Relaxed structures: RbKBi2O4

In RbKBi2O4, every K atom was replaced by Li, Na, Ag or Tl. Each began in the structure of RbKBi2O4, and the atoms and the lattice relaxed within its symmetry.

RbAgBi2O4 (C2), held on the lattice of RbKBi2O4, relaxed in PBE (VASP):
{"group": "C2", "cell": {"a": 8.085, "b": 8.554, "c": 6.09, "beta": 124.66}, "sites": [["Ag", "2b", 0, 0.4709, 0.5], ["Bi", "2a", 0, 0.0881, 0], ["Bi", "2b", 0, 0.8854, 0.5], ["O", "4c", 0.186, 0.9392, 0.9487], ["O", "4c", 0.2114, 0.0208, 0.4551], ["Rb", "2a", 0, 0.6357, 0]]}
